Relaxed structures: V5Co

One point defect at a time was put into V5Co: V vacancy (next to 4 Co and 4 V); C interstitial. The perfect cell has 36 atoms. Its lattice was held, and the atoms relaxed.

V5Co (Cmmm), relaxed in r2SCAN+rVV10:
{"group": "Cmmm", "cell": {"a": 2.937, "b": 12.302, "c": 4.138}, "sites": [["Co", "2c", 0, 0.5, 0.5], ["V", "2a", 0, 0, 0], ["V", "4i", 0, 0.3344, 0], ["V", "4j", 0, 0.1632, 0.5]]}

A neutral V vacancy (next to 4 Co and 4 V) in V5Co (Cmmm), 36-atom cell, relaxed in r2SCAN:
{"group": "Immm", "cell": {"a": 8.298, "b": 8.835, "c": 12.33}, "sites": [["Co", "4f", 0.249, 0.5, 0], ["Co", "8n", 0.2459, 0.3244, 0.5], ["V", "2b", 0, 0.5, 0.5], ["V", "4g", 0, 0.3343, 0], ["V", "4h", 0, 0.1676, 0.5], ["V", "4i", 0, 0, 0.3292], ["V", "4j", 0, 0.5, 0.1678], ["V", "8l", 0, 0.1676, 0.1605], ["V", "8l", 0, 0.3341, 0.3352], ["V", "8m", 0.2483, 0, 0.1555], ["V", "16o", 0.2499, 0.1658, 0.3342]]}

A neutral V vacancy (next to 4 Co and 4 V) in V5Co (Cmmm), 36-atom cell, relaxed in PBEsol:
{"group": "Immm", "cell": {"a": 8.246, "b": 8.793, "c": 12.223}, "sites": [["Co", "4f", 0.2494, 0.5, 0], ["Co", "8n", 0.2468, 0.3273, 0.5], ["V", "2b", 0, 0.5, 0.5], ["V", "4g", 0, 0.3342, 0], ["V", "4h", 0, 0.1684, 0.5], ["V", "4i", 0, 0, 0.3299], ["V", "4j", 0, 0.5, 0.1674], ["V", "8l", 0, 0.1675, 0.1608], ["V", "8l", 0, 0.334, 0.335], ["V", "8m", 0.2479, 0, 0.1568], ["V", "16o", 0.2497, 0.166, 0.3345]]}

A neutral V vacancy (next to 4 Co and 4 V) in V5Co (Cmmm), 36-atom cell, relaxed in r2SCAN+rVV10:
{"group": "Immm", "cell": {"a": 8.276, "b": 8.811, "c": 12.302}, "sites": [["Co", "4f", 0.2491, 0.5, 0], ["Co", "8n", 0.2463, 0.3248, 0.5], ["V", "2b", 0, 0.5, 0.5], ["V", "4g", 0, 0.3342, 0], ["V", "4h", 0, 0.1676, 0.5], ["V", "4i", 0, 0, 0.3293], ["V", "4j", 0, 0.5, 0.1678], ["V", "8l", 0, 0.1673, 0.1603], ["V", "8l", 0, 0.334, 0.3352], ["V", "8m", 0.2482, 0, 0.1555], ["V", "16o", 0.2499, 0.1658, 0.3343]]}

A neutral C interstitial in V5Co (Cmmm), 36-atom cell, relaxed in r2SCAN:
{"group": "Immm", "cell": {"a": 8.298, "b": 8.835, "c": 12.33}, "sites": [["C", "2b", 0, 0.5, 0.5], ["Co", "2c", 0, 0, 0.5], ["Co", "2d", 0, 0.5, 0], ["Co", "4g", 0, 0.1657, 0], ["Co", "4h", 0, 0.2931, 0.5], ["V", "4e", 0.2443, 0.5, 0.5], ["V", "4i", 0, 0, 0.1607], ["V", "4j", 0, 0.5, 0.3372], ["V", "8l", 0, 0.1616, 0.3325], ["V", "8l", 0, 0.3329, 0.1627], ["V", "8m", 0.2494, 0.5, 0.1665], ["V", "8n", 0.2464, 0.336, 0], ["V", "16o", 0.2493, 0.3322, 0.3342]]}

A neutral C interstitial in V5Co (Cmmm), 36-atom cell, relaxed in PBEsol:
{"group": "Immm", "cell": {"a": 8.246, "b": 8.793, "c": 12.223}, "sites": [["C", "2b", 0, 0.5, 0.5], ["Co", "2c", 0, 0, 0.5], ["Co", "2d", 0, 0.5, 0], ["Co", "4g", 0, 0.1643, 0], ["Co", "4h", 0, 0.2928, 0.5], ["V", "4e", 0.2445, 0.5, 0.5], ["V", "4i", 0, 0, 0.161], ["V", "4j", 0, 0.5, 0.3369], ["V", "8l", 0, 0.1614, 0.3321], ["V", "8l", 0, 0.3328, 0.1628], ["V", "8m", 0.2491, 0.5, 0.1666], ["V", "8n", 0.2458, 0.3362, 0], ["V", "16o", 0.2494, 0.332, 0.3342]]}

A neutral C interstitial in V5Co (Cmmm), 36-atom cell, relaxed in r2SCAN+rVV10:
{"group": "Immm", "cell": {"a": 8.276, "b": 8.811, "c": 12.302}, "sites": [["C", "2c", 0, 0, 0.5], ["Co", "2a", 0, 0, 0], ["Co", "2b", 0, 0.5, 0.5], ["Co", "4g", 0, 0.3343, 0], ["Co", "4h", 0, 0.207, 0.5], ["V", "4f", 0.2446, 0, 0.5], ["V", "4i", 0, 0, 0.3371], ["V", "4j", 0, 0.5, 0.1607], ["V", "8l", 0, 0.1671, 0.1627], ["V", "8l", 0, 0.3384, 0.3325], ["V", "8m", 0.2494, 0, 0.1665], ["V", "8n", 0.2464, 0.164, 0], ["V", "16o", 0.2493, 0.1678, 0.3343]]}
